Relaxed structures: Mg5Zn2In

One point defect at a time was put into Mg5Zn2In: Mg vacancy (4-fold site); Zn-on-In antisite; O interstitial. The perfect cell has 32 atoms. Its lattice was held, and the atoms relaxed.

Mg5Zn2In (Fmmm), relaxed in r2SCAN:
{"group": "Fmmm", "cell": {"a": 10.023, "b": 10.023, "c": 13.181}, "sites": [["In", "8f", 0.25, 0.25, 0.25], ["Mg", "8e", 0.25, 0.25, 0], ["Mg", "16m", 0, 0.1642, 0.1455], ["Mg", "16n", 0.1642, 0, 0.3546], ["Zn", "8g", 0.1267, 0, 0], ["Zn", "8h", 0, 0.1261, 0.5]]}

Mg5Zn2In (Fmmm), relaxed in PBEsol:
{"group": "Fmmm", "cell": {"a": 10.006, "b": 10.006, "c": 13.12}, "sites": [["In", "8f", 0.25, 0.25, 0.25], ["Mg", "8e", 0.25, 0.25, 0], ["Mg", "16m", 0, 0.1632, 0.1461], ["Mg", "16n", 0.1632, 0, 0.3538], ["Zn", "8g", 0.1269, 0, 0], ["Zn", "8h", 0, 0.1274, 0.5]]}

A neutral Mg vacancy (4-fold site) in Mg5Zn2In (Fmmm), 32-atom cell, relaxed in r2SCAN:
{"group": "C2/m", "cell": {"a": 10.023, "b": 13.181, "c": 10.023, "beta": 90.0}, "sites": [["In", "4g", 0, 0.2593, 0], ["In", "4h", 0, 0.2552, 0.5], ["Mg", "2b", 0, 0.5, 0], ["Mg", "2c", 0, 0, 0.5], ["Mg", "2d", 0, 0.5, 0.5], ["Mg", "8j", 0.0795, 0.1495, 0.7523], ["Mg", "8j", 0.0904, 0.3582, 0.2504], ["Mg", "8j", 0.2413, 0.1452, 0.0821], ["Mg", "8j", 0.2459, 0.1446, 0.4143], ["Zn", "4i", 0.1202, 0, 0.2452], ["Zn", "4i", 0.1285, 0.5, 0.7535], ["Zn", "4i", 0.2368, 0, 0.8778], ["Zn", "4i", 0.2427, 0, 0.6255]]}

A neutral Mg vacancy (4-fold site) in Mg5Zn2In (Fmmm), 32-atom cell, relaxed in PBEsol:
{"group": "C2/m", "cell": {"a": 10.006, "b": 13.12, "c": 10.006, "beta": 90.0}, "sites": [["In", "4g", 0, 0.2599, 0], ["In", "4h", 0, 0.2554, 0.5], ["Mg", "2b", 0, 0.5, 0], ["Mg", "2c", 0, 0, 0.5], ["Mg", "2d", 0, 0.5, 0.5], ["Mg", "8j", 0.0813, 0.151, 0.7523], ["Mg", "8j", 0.0908, 0.3586, 0.2501], ["Mg", "8j", 0.2407, 0.1461, 0.0836], ["Mg", "8j", 0.2455, 0.1449, 0.4131], ["Zn", "4i", 0.1171, 0, 0.243], ["Zn", "4i", 0.1291, 0.5, 0.7536], ["Zn", "4i", 0.2341, 0, 0.8797], ["Zn", "4i", 0.2426, 0, 0.6253]]}

A neutral Zn-on-In antisite in Mg5Zn2In (Fmmm), 32-atom cell, relaxed in r2SCAN:
{"group": "C222", "cell": {"a": 10.023, "b": 13.181, "c": 10.023}, "sites": [["In", "2a", 0, 0, 0], ["In", "2c", 0, 0.5, 0.5], ["In", "2d", 0, 0, 0.5], ["Mg", "4g", 0, 0.2475, 0], ["Mg", "4h", 0, 0.2514, 0.5], ["Mg", "8l", 0.0821, 0.3977, 0.7605], ["Mg", "8l", 0.0874, 0.103, 0.75], ["Mg", "8l", 0.239, 0.3992, 0.084], ["Mg", "8l", 0.2497, 0.395, 0.4138], ["Zn", "2b", 0, 0.5, 0], ["Zn", "4k", 0.25, 0.25, 0.6259], ["Zn", "4k", 0.25, 0.25, 0.8781], ["Zn", "8l", 0.1244, 0.2483, 0.2482]]}

A neutral Zn-on-In antisite in Mg5Zn2In (Fmmm), 32-atom cell, relaxed in PBEsol:
{"group": "C222", "cell": {"a": 10.006, "b": 13.12, "c": 10.006}, "sites": [["In", "2a", 0, 0, 0], ["In", "2c", 0, 0.5, 0.5], ["In", "2d", 0, 0, 0.5], ["Mg", "4g", 0, 0.2474, 0], ["Mg", "4h", 0, 0.2514, 0.5], ["Mg", "8l", 0.0828, 0.3982, 0.7606], ["Mg", "8l", 0.0885, 0.1024, 0.7499], ["Mg", "8l", 0.2388, 0.3997, 0.0848], ["Mg", "8l", 0.2497, 0.3957, 0.4129], ["Zn", "2b", 0, 0.5, 0], ["Zn", "4k", 0.25, 0.25, 0.6252], ["Zn", "4k", 0.25, 0.25, 0.8788], ["Zn", "8l", 0.1236, 0.248, 0.2482]]}

A neutral O interstitial in Mg5Zn2In (Fmmm), 32-atom cell, relaxed in r2SCAN:
{"group": "Amm2", "cell": {"a": 10.023, "b": 10.023, "c": 13.181}, "sites": [["In", "8f", 0.2461, 0.2472, 0.001], ["Mg", "4c", 0.1608, 0, 0.6071], ["Mg", "4c", 0.1654, 0, 0.8956], ["Mg", "4c", 0.3266, 0, 0.1062], ["Mg", "4c", 0.3482, 0, 0.4024], ["Mg", "4d", 0, 0.1655, 0.3986], ["Mg", "4d", 0, 0.1656, 0.1103], ["Mg", "4e", 0.5, 0.1502, 0.5937], ["Mg", "4e", 0.5, 0.1665, 0.8928], ["Mg", "8f", 0.2514, 0.2499, 0.2513], ["O", "2b", 0.5, 0, 0.4971], ["Zn", "4c", 0.127, 0, 0.2567], ["Zn", "4c", 0.3739, 0, 0.7516], ["Zn", "4d", 0, 0.1258, 0.7542], ["Zn", "4e", 0.5, 0.1271, 0.2409]]}

A neutral O interstitial in Mg5Zn2In (Fmmm), 32-atom cell, relaxed in PBEsol:
{"group": "Amm2", "cell": {"a": 10.006, "b": 10.006, "c": 13.12}, "sites": [["In", "8f", 0.246, 0.2475, 0.001], ["Mg", "4c", 0.1611, 0, 0.6061], ["Mg", "4c", 0.1634, 0, 0.8964], ["Mg", "4c", 0.329, 0, 0.1049], ["Mg", "4c", 0.3475, 0, 0.4021], ["Mg", "4d", 0, 0.164, 0.1091], ["Mg", "4d", 0, 0.1647, 0.3987], ["Mg", "4e", 0.5, 0.151, 0.5949], ["Mg", "4e", 0.5, 0.1659, 0.8946], ["Mg", "8f", 0.2512, 0.25, 0.7512], ["O", "2b", 0.5, 0, 0.4976], ["Zn", "4c", 0.1279, 0, 0.2562], ["Zn", "4c", 0.3731, 0, 0.7527], ["Zn", "4d", 0, 0.1265, 0.7532], ["Zn", "4e", 0.5, 0.128, 0.2413]]}
